TiTaNb2Mo4 (R-3m)

This crystal was derived from TiTaW2Mo4 (R-3m; itself made from TiWMo2 by substitution) by replacing W by Nb.

How was it computed?
We optimised the atoms and lattice with plane-wave r2SCAN in our DFT code, keeping the symmetry. For comparison we relaxed it with PBEsol (our DFT code).

Computing times, on virtual CPUs of a shared AMD EPYC server
Method | k-points | One run
r2SCAN (our DFT code) | 10×10×10 | 82 s on 1 CPU
PBEsol (our DFT code) | 10×10×10 | 57 s on 1 CPU
MS-PBEl (VASP) | 10×10×10 | not given
r2SCAN+rVV10 (VASP) | 10×10×10 | not given
HSE06 (our DFT code) | 8×8×8 | 50 s on 8 CPUs
One run is the wall time to compute the 8-atom cell from scratch, at fixed geometry with those k-points, plus any analysis of its bands, orbitals and charges, which differs between methods.

The resistivity is only the part that phonons cause in a perfect, ordered crystal, by the Boltzmann equation with harmonic phonons and no thermal expansion. In tests, half of 74 compounds measured 1.1 to 2 times r2SCAN's value, or 1.2 to 2.1 times PBEsol's, in part from their defects. A quarter measured more, carbides often several times as much, and a few about a third less than was computed. Spin-orbit coupling is left out, and can matter with Ta: in tests with Ta, W, Re, Ir and Pt, leaving it out put the resistivity 4 to 36% low. The mean over directions is the inverse of the mean conductivity, and is near a polycrystal's value.

Where are the atoms?
data_TiTaNb2Mo4
_symmetry_space_group_name_H-M 'R-3m'
_symmetry_Int_Tables_number 166
_cell_length_a 4.536
_cell_length_b 4.536
_cell_length_c 22.126
_cell_angle_alpha 90
_cell_angle_beta 90
_cell_angle_gamma 120
loop_
_atom_site_label
_atom_site_fract_x
_atom_site_fract_y
_atom_site_fract_z
Ti1 0 0 0.5
Mo1 0 0 0.125
Mo2 0 0 0.3749
Ta1 0 0 0
Nb1 0 0 0.2489

What does the calculation predict?
Property | r2SCAN | PBEsol
Formation energy (eV/atom) | −0.120 | −0.126
Volume per atom (Å³) | 16.42 | 16.06
Resistivity from phonons at 300 K (mean over directions), in μΩ cm | 13.22 | 10.34
Bulk modulus (GPa) | n/a | 223

It has no band gap in r2SCAN. It has none in HSE06 either. The machine-learned potential PET-MAD-S 1.6 disagrees on the bulk modulus, giving 153 GPa.

What is known of its stability?
At 0 K, r2SCAN finds no imaginary vibration in a supercell of 512 atoms.